Relaxed structures: MnPt2Se6

Sheets with different numbers of layers were taken from layered MnPt2Se6, stacked as in the bulk. Each sheet stands free in vacuum, and its atoms and in-plane lattice relaxed.

MnPt2Se6 (C2/m), spin-polarized, relaxed in r2SCAN+rVV10:
{"group": "C2/m", "cell": {"a": 15.679, "b": 3.651, "c": 7.213, "beta": 102.58}, "sites": [["Mn", "2a", 0, 0, 0], ["Pt", "4i", 0.1654, 0.5, 0.3314], ["Se", "4i", 0.001, 0.5, 0.2368], ["Se", "4i", 0.1623, 0, 0.0917], ["Se", "4i", 0.1714, 0, 0.5708]]}

MnPt2Se6 (C2/m), spin-polarized, relaxed in rVV10:
{"group": "C2/m", "cell": {"a": 15.764, "b": 3.722, "c": 7.156, "beta": 100.89}, "sites": [["Mn", "2a", 0, 0, 0], ["Pt", "4i", 0.1648, 0.5, 0.3309], ["Se", "4i", 0.0011, 0.5, 0.7605], ["Se", "4i", 0.1616, 0, 0.0841], ["Se", "4i", 0.1704, 0, 0.577]]}

A sheet of MnPt2Se6 (C2/m), 1 layer, spin-polarized, relaxed in r2SCAN+rVV10:
9
Lattice="9.5861 0.0046 0 -0.6933 3.5747 0 0 0 15.7905" pbc="T T F"
Se 0.643 1.979 6.519
Se 6.859 3.185 6.53
Se 4.108 0.797 6.558
Mn 0 0 7.895
Pt 6.18 1.199 7.897
Pt 2.712 2.381 7.894
Se 4.785 2.783 9.233
Se 2.034 0.394 9.261
Se 8.25 1.6 9.271

A sheet of MnPt2Se6 (C2/m), 1 layer, spin-polarized, relaxed in rVV10:
9
Lattice="9.7527 0.0061 0 -0.7048 3.634 0 0 0 15.7905" pbc="T T F"
Se 4.182 0.811 6.526
Se 0.632 2.008 6.501
Se 7.004 3.244 6.508
Mn 0 0 7.895
Pt 6.295 1.221 7.899
Pt 2.753 2.419 7.892
Se 2.043 0.396 9.282
Se 8.415 1.632 9.29
Se 4.866 2.829 9.264

A sheet of MnPt2Se6 (C2/m), 2 layers, spin-polarized, relaxed in r2SCAN+rVV10:
18
Lattice="9.5928 0.004 0 -0.694 3.5783 0 0 0 21.5681" pbc="T T F"
Se 4.131 0.801 6.507
Se 0.662 1.985 6.466
Se 6.882 3.191 6.479
Mn 0.02 0.004 7.843
Pt 6.204 1.203 7.847
Pt 2.733 2.387 7.842
Se 2.056 0.399 9.208
Se 8.276 1.605 9.218
Se 4.806 2.789 9.18
Se 0.01 0.002 12.388
Se 6.134 1.19 12.35
Se 2.76 2.392 12.36
Pt 2.084 0.404 13.726
Pt 8.206 1.591 13.721
Mn 4.797 2.787 13.725
Se 4.155 0.806 15.102
Se 0.686 1.989 15.062
Se 6.833 3.182 15.089

A sheet of MnPt2Se6 (C2/m), 2 layers, spin-polarized, relaxed in rVV10:
18
Lattice="9.7623 0.0056 0 -0.7057 3.6387 0 0 0 21.5681" pbc="T T F"
Se 4.203 0.815 6.495
Se 0.648 2.013 6.467
Se 7.029 3.251 6.477
Mn 0.017 0.003 7.864
Pt 6.318 1.225 7.869
Pt 2.772 2.425 7.86
Se 2.065 0.4 9.249
Se 4.887 2.836 9.23
Se 8.441 1.637 9.256
Se 0.015 0.003 12.338
Se 6.223 1.207 12.312
Se 2.838 2.438 12.319
Pt 2.13 0.413 13.708
Pt 8.346 1.619 13.699
Mn 4.885 2.835 13.704
Se 4.254 0.825 15.101
Se 0.699 2.023 15.074
Se 6.93 3.232 15.091
